ZrSnSe2Te2 (P2/m)

ZrSnSe2Te2 was modelled from ZrPtSe2Te2 (P2/m; itself made from ZrTiSe4 by substitution) by replacing Pt by Sn.

We optimised the atoms and lattice with plane-wave PBE+D3(BJ) in GPAW, keeping the symmetry.

Computing times, on virtual CPUs of a shared server
Method | k-points | One run
PBE+D3(BJ) (GPAW) | 6×10×6 | 2.9 min on 8 CPUs
r2SCAN+rVV10 (VASP) | 6×10×6 | not given
One run is the wall time to compute the 6-atom cell from scratch, at fixed geometry with those k-points, plus any analysis of its bands, orbitals and charges, which differs between methods.

The density of states is a broadened average over interpolated bands, and can be 20% or more from the value at the Fermi level itself.

The crystal is monoclinic (P2/m). Its primitive cell in POSCAR format:
ZrSnSe2Te2
1.0
6.9317 0 1.0687
0 3.8153 0
1.2301 0 6.641
Se Zr Te Sn
2 1 2 1
Direct
0.2636 0 0.238
0.7364 0 0.762
0.5 0.5 0
0.2662 0.5 0.711
0.7338 0.5 0.289
0 0 0

Formation energy (eV/atom): PBE+D3(BJ) gives −0.629
Volume per atom (Å³): PBE+D3(BJ) gives 28.44
Density of states at E_F (states/eV per atom): PBE+D3(BJ) gives 0.37

It has no band gap in PBE+D3(BJ), and the states at the Fermi level are mainly Te p and Se p.